Relaxed structures: SiSn

Hydrostatic pressure was applied to SiSn. The atoms and the lattice relaxed at each pressure.

SiSn (Pmma), relaxed in vdW-DF2 (VASP):
{"group": "Pmma", "cell": {"a": 4.314, "b": 4.405, "c": 6.298}, "sites": [["Si", "2f", 0.25, 0.5, 0.6034], ["Sn", "2e", 0.25, 0, 0.8497]]}

SiSn (Pmma), relaxed in r2SCAN0 (VASP):
{"group": "Pmma", "cell": {"a": 4.151, "b": 4.225, "c": 6.033}, "sites": [["Si", "2f", 0.25, 0.5, 0.6051], ["Sn", "2e", 0.25, 0, 0.8522]]}

SiSn (Pmma), at 2 GPa, relaxed in r2SCAN (VASP):
{"group": "Pmma", "cell": {"a": 4.139, "b": 4.216, "c": 5.998}, "sites": [["Si", "2f", 0.25, 0.5, 0.6037], ["Sn", "2e", 0.25, 0, 0.8503]]}

SiSn (Pmma), at 2 GPa, relaxed in PBEsol (Quantum ESPRESSO):
{"group": "Pmma", "cell": {"a": 4.123, "b": 4.205, "c": 5.955}, "sites": [["Si", "2f", 0.25, 0.5, 0.6032], ["Sn", "2e", 0.25, 0, 0.8494]]}

SiSn (Pmma), at 2 GPa, relaxed in LDA (GPAW):
{"group": "Pmma", "cell": {"a": 4.094, "b": 4.174, "c": 5.909}, "sites": [["Si", "2f", 0.25, 0.5, 0.6038], ["Sn", "2e", 0.25, 0, 0.85]]}

SiSn (Pmma), at 2 GPa, relaxed in vdW-DF2 (VASP):
{"group": "Pmma", "cell": {"a": 4.253, "b": 4.342, "c": 6.202}, "sites": [["Si", "2f", 0.25, 0.5, 0.6032], ["Sn", "2e", 0.25, 0, 0.8496]]}

SiSn (Pmma), at 2 GPa, relaxed in r2SCAN0 (VASP):
{"group": "Pmma", "cell": {"a": 4.117, "b": 4.189, "c": 5.978}, "sites": [["Si", "2f", 0.25, 0.5, 0.6048], ["Sn", "2e", 0.25, 0, 0.8521]]}

SiSn (Pmma), at 2 GPa, relaxed in HSE06 (VASP):
{"group": "Pmma", "cell": {"a": 4.131, "b": 4.209, "c": 5.994}, "sites": [["Si", "2f", 0.25, 0.5, 0.6046], ["Sn", "2e", 0.25, 0, 0.8516]]}

SiSn (Pmma), at 4 GPa, relaxed in r2SCAN (VASP):
{"group": "Pmma", "cell": {"a": 4.1, "b": 4.182, "c": 5.947}, "sites": [["Si", "2f", 0.25, 0.5, 0.6035], ["Sn", "2e", 0.25, 0, 0.8498]]}

SiSn (Pmma), at 4 GPa, relaxed in PBEsol (Quantum ESPRESSO):
{"group": "Pmma", "cell": {"a": 4.084, "b": 4.171, "c": 5.902}, "sites": [["Si", "2f", 0.25, 0.5, 0.603], ["Sn", "2e", 0.25, 0, 0.849]]}

SiSn (Pmma), at 4 GPa, relaxed in LDA (GPAW):
{"group": "Pmma", "cell": {"a": 4.056, "b": 4.143, "c": 5.86}, "sites": [["Si", "2f", 0.25, 0.5, 0.6038], ["Sn", "2e", 0.25, 0, 0.8497]]}

SiSn (Pmma), at 4 GPa, relaxed in vdW-DF2 (VASP):
{"group": "Pmma", "cell": {"a": 4.2, "b": 4.293, "c": 6.131}, "sites": [["Si", "2f", 0.25, 0.5, 0.6028], ["Sn", "2e", 0.25, 0, 0.8491]]}

SiSn (Pmma), at 4 GPa, relaxed in r2SCAN0 (VASP):
{"group": "Pmma", "cell": {"a": 4.089, "b": 4.153, "c": 5.928}, "sites": [["Si", "2f", 0.25, 0.5, 0.6044], ["Sn", "2e", 0.25, 0, 0.8521]]}

SiSn (Pmma), at 4 GPa, relaxed in HSE06 (VASP):
{"group": "Pmma", "cell": {"a": 4.101, "b": 4.175, "c": 5.94}, "sites": [["Si", "2f", 0.25, 0.5, 0.6042], ["Sn", "2e", 0.25, 0, 0.8514]]}

SiSn (Pmma), at 8 GPa, relaxed in r2SCAN (VASP):
{"group": "Pmma", "cell": {"a": 4.022, "b": 4.124, "c": 5.873}, "sites": [["Si", "2f", 0.25, 0.5, 0.6033], ["Sn", "2e", 0.25, 0, 0.8483]]}

SiSn (Pmma), at 8 GPa, relaxed in PBEsol (Quantum ESPRESSO):
{"group": "Pmma", "cell": {"a": 3.989, "b": 4.112, "c": 5.851}, "sites": [["Si", "2f", 0.25, 0.5, 0.6036], ["Sn", "2e", 0.25, 0, 0.8473]]}

SiSn (Pmma), at 8 GPa, relaxed in LDA (GPAW):
{"group": "Pmma", "cell": {"a": 3.984, "b": 4.088, "c": 5.784}, "sites": [["Si", "2f", 0.25, 0.5, 0.6039], ["Sn", "2e", 0.25, 0, 0.8487]]}

SiSn (Pmma), at 8 GPa, relaxed in vdW-DF2 (VASP):
{"group": "Pmma", "cell": {"a": 4.116, "b": 4.213, "c": 6.016}, "sites": [["Si", "2f", 0.25, 0.5, 0.6023], ["Sn", "2e", 0.25, 0, 0.8483]]}

SiSn (Pmma), at 8 GPa, relaxed in r2SCAN0 (VASP):
{"group": "Pmma", "cell": {"a": 4.034, "b": 4.096, "c": 5.837}, "sites": [["Si", "2f", 0.25, 0.5, 0.6037], ["Sn", "2e", 0.25, 0, 0.8513]]}

SiSn (Pmma), at 8 GPa, relaxed in HSE06 (VASP):
{"group": "Pmma", "cell": {"a": 4.022, "b": 4.118, "c": 5.866}, "sites": [["Si", "2f", 0.25, 0.5, 0.6034], ["Sn", "2e", 0.25, 0, 0.8489]]}
